Computed properties of CrAu5As (P4/mmm)

CrAu5As was derived from CrPt5As (P4/mmm) by replacing Pt by Au.

We optimised the atoms and lattice with plane-wave PBEsol in VASP, keeping the symmetry. For comparison we relaxed it with the machine-learned potential PET-OMat-S.

Computing times, on virtual CPUs of a shared Intel Xeon server
Method | k-points | One run
PBEsol (VASP) | 9×9×5 | not given
r2SCAN (GPAW) | 9×9×5 | 2.7 min on 8 CPUs
OFR2 (VASP) | 9×9×5 | not given
PET-OMat-S | n/a | under 1 s on 1 CPU
PBEsol+DMFT (w2dynamics) | 10×10×6 | not given
One run is the wall time to compute the 7-atom cell from scratch, at fixed geometry with those k-points, plus any analysis of its bands, orbitals and charges, which differs between methods. DMFT's k-points and times are for primitive cells, which can have fewer atoms, and one run covers its bands and all the iterations of its loop.

The anisotropy is the energy with the spins across an axis, as a mean over such directions, less that with them along it. Here that axis is the crystal's main axis of symmetry. It is the spin-orbit part alone, with no dipolar or shape energy, for a perfectly ordered crystal at 0 K, from the magnetic force theorem on a finer k-mesh than the one listed (in the first method, 16×16×9). In tests on 17 metals, PBEsol gave the measured sign for 16, but came within a factor of two for only 10. Bulk CrAu5As was computed with parallel spins. At its relaxed geometry under PBEsol, the lower of two antiparallel starts ends about 40 meV per magnetic atom lower, so the moment, gap and stability given are not the ground state's.

Formation energy (eV/atom): PBEsol gives 0.149, PET-OMat-S gives 0.095
Spin moment per atom (μB): PBEsol gives 0.58
Volume per atom (Å³): PBEsol gives 17.88, PET-OMat-S gives 18.87
Magnetocrystalline anisotropy (positive for an easy axis), in meV/atom: PBEsol gives 0.058

It has no band gap in PBEsol, and the states at the Fermi level are mainly Au d and Cr d. In GPAW, PBEsol gives a magnetocrystalline anisotropy (positive for an easy axis) of 0.025 meV/atom. With levels on about a quarter more k-points along each axis than its usual fine mesh, PBEsol gives a magnetocrystalline anisotropy (positive for an easy axis) of 0.043 meV/atom. Dynamical mean-field theory (PBEsol+DMFT in w2dynamics; U = 4.5 eV and J = 0.7 eV on Cr d; a static U of 2 eV on As p) describes the paramagnet at 600 K. Such results depend on U and J, and some true Mott insulators stay metals. The paramagnet is a metal whose carriers scatter off the localised d electrons of Cr, so no mass enhancement is given. It has unscreened d moments of up to 4.5 μB.

At 0 K, PET-OMat-S finds no imaginary vibration in a supercell of 28 atoms. In PBEsol it is unstable against its elements.

The crystal is tetragonal (P4/mmm). Its primitive cell in JSON:
{"lattice_angstrom": [[4.044, 0.0, 0.0], [0.0, 4.044, 0.0], [0.0, 0.0, 7.6546]], "species": ["Cr", "As", "Au", "Au", "Au", "Au", "Au"], "fractional": [[0.0, 0.0, 0.0], [0.5, 0.5, 0.5], [0.5, 0.5, 0.0], [0.0, 0.5, 0.2615], [0.0, 0.5, 0.7385], [0.5, 0.0, 0.2615], [0.5, 0.0, 0.7385]]}